Hexagonal Li5Pd from first principles

This crystal was built from Mg5Pd (P-62m) by replacing Mg by Li.

How was it computed?
Structure relaxed by r2SCAN in our DFT code. Also run on that structure: RPA@r2SCAN (VASP). Relaxed separately: the hybrid HSE06 (our DFT code) and PBEsol (our DFT code).

Computing times, on virtual CPUs of a shared AMD EPYC server
Method | k-points | One run
r2SCAN (our DFT code) | 8×8×8 | 24 s on 1 CPU
r2SCAN (VASP) | 8×8×8 | not given
PBEsol (our DFT code) | 8×8×8 | 15 s on 1 CPU
revTPSS (VASP) | 8×8×8 | not given
SCAN+rVV10 (VASP) | 8×8×8 | not given
HSE06 (our DFT code) | 7×7×7 | 56 s on 2 CPUs
HSE03 (our DFT code) | 7×7×7 | 50 s on 2 CPUs
RPA@r2SCAN (VASP) | n/a | not given
One run is the wall time to compute the 6-atom cell from scratch, at fixed geometry with those k-points, plus any analysis of its bands, orbitals and charges, which differs between methods. The RPA's time for a cell covers about twenty starts of its program, on the primitive cell and several k-meshes, which count as one run.

The RPA's numerical error is about 5 meV per atom in a crystal with a clear gap and 15 in one without, or at times three times that, so it doesn't resolve smaller differences. HSE06 tends to make a metal's bands too wide and its moments too large, so a GGA is often nearer to measurement. The density of states is a broadened average over interpolated bands, and can be 20% or more from the value at the Fermi level itself.

Where are the atoms?
The crystal is hexagonal (P-62m). Its primitive cell in POSCAR format:
Li5Pd
1.0
4.9489 0 0
-2.4745 4.2859 0
0 0 4.5492
Li Pd
5 1
Direct
0.3333 0.6667 0
0.6667 0.3333 0
0.3052 0 0.5
0.6948 0.6948 0.5
0 0.3052 0.5
0 0 0

What is known of its stability?
At 0 K, r2SCAN finds no imaginary vibration at the zone centre.

What does the calculation predict?
Property | r2SCAN | HSE06 | PBEsol | RPA@r2SCAN
Formation energy (eV/atom) | −0.166 | −0.222 | −0.160 | −0.162
Volume per atom (Å³) | 16.08 | 16.24 | 15.67 | n/a
Bulk modulus (GPa) | n/a | 26 | 28 | n/a
Density of states at E_F (states/eV per atom) | 0.32 | 0.30 | 0.34 | n/a
Highest phonon at Γ (cm⁻¹) | 430 | 419 | 429 | n/a

It has no band gap in r2SCAN. It has none in HSE06 or HSE03 either.